Monoclinic Sc6ZnSe5 from first principles

The starting structure is a calculated one from the Alexandria database (agm006122356).

Method
We optimised the atoms and lattice with plane-wave r2SCAN in our DFT code, keeping the symmetry. We then ran the hybrid HSE06 (our DFT code) on the result. For comparison we relaxed it with PBEsol (our DFT code) and the machine-learned potential PET-OMat-S.

Computing times, on virtual CPUs of a shared AMD EPYC server
Method | k-points | One run
r2SCAN (our DFT code) | 6×6×5 | 2.1 min on 1 CPU
r2SCAN (VASP) | 6×6×5 | not given
PBEsol (our DFT code) | 6×6×5 | 89 s on 1 CPU
r2SCAN (our DFT code, second run) | 6×6×5 | 1.7 min on 1 CPU
HSE06 (our DFT code) | 6×6×5 | 1.9 min on 8 CPUs
HISS (our DFT code) | 6×6×5 | 2.7 min on 8 CPUs
PET-OMat-S | n/a | under 1 s on 1 CPU
One run is the wall time to compute the 12-atom cell from scratch, at fixed geometry with those k-points, plus any analysis of its bands, orbitals and charges, which differs between methods.

HSE06 tends to make a metal's bands too wide and its moments too large, so a GGA is often nearer to measurement. The density of states is a broadened average over interpolated bands, and can be 20% or more from the value at the Fermi level itself.

Properties
Property | r2SCAN | HSE06 | PBEsol | PET-OMat-S
Formation energy (eV/atom) | −1.605 | n/a | −1.461 | −1.381
Volume per atom (Å³) | 20.46 | n/a | 19.65 | 20.67
Bulk modulus (GPa) | n/a | n/a | 85 | 73
Density of states within 0.4 eV of E_F (states/eV per atom) | 0.40 | 0.31 | 0.45 | n/a
Shear modulus (GPa) | n/a | n/a | 49 | 42
Debye temperature from elasticity (K) | n/a | n/a | 379 | 353
Highest phonon at Γ (cm⁻¹) | n/a | n/a | 250 | 226

It has no band gap in r2SCAN, and the states at the Fermi level are mainly Sc d. It has none in HSE06 or HISS either.

Stability
At 0 K, PBEsol finds no imaginary vibration at the zone centre.

Structure
The crystal is monoclinic (C2/m). Its primitive cell in POSCAR format:
Sc6ZnSe5
1.0
3.3522 -5.7987 0.0003
3.3522 5.7987 0.0003
-2.2322 0 6.3145
Sc Zn Se
6 1 5
Direct
0.2395 0.2395 0.758
0.7605 0.7605 0.242
0.0799 0.4008 0.2411
0.9201 0.5992 0.7589
0.5992 0.9201 0.7589
0.4008 0.0799 0.2411
0 0 0
0.5 0.5 0.5
0.6658 0.3342 0
0.3342 0.6658 0
0.8291 0.1709 0.5
0.1709 0.8291 0.5